Relaxed structures: Rh3Co4Ti

In Rh3Co4Ti, a fraction x of the Co atoms was replaced by Ru. Every composition used one cell of 8 atoms with 4 of these sites, and the atoms and the lattice relaxed.

Rh3Co4Ti (Pmm2), spin-polarized, relaxed in PBEsol (GPAW):
{"group": "Pmm2", "cell": {"a": 2.664, "b": 4.148, "c": 8.823}, "sites": [["Co", "1a", 0, 0, 0.1592], ["Co", "1a", 0, 0, 0.6705], ["Co", "1b", 0, 0.5, 0.8427], ["Co", "1d", 0.5, 0.5, 0.0783], ["Rh", "1b", 0, 0.5, 0.3263], ["Rh", "1c", 0.5, 0, 0.4164], ["Rh", "1c", 0.5, 0, 0.9095], ["Ti", "1d", 0.5, 0.5, 0.5971]]}
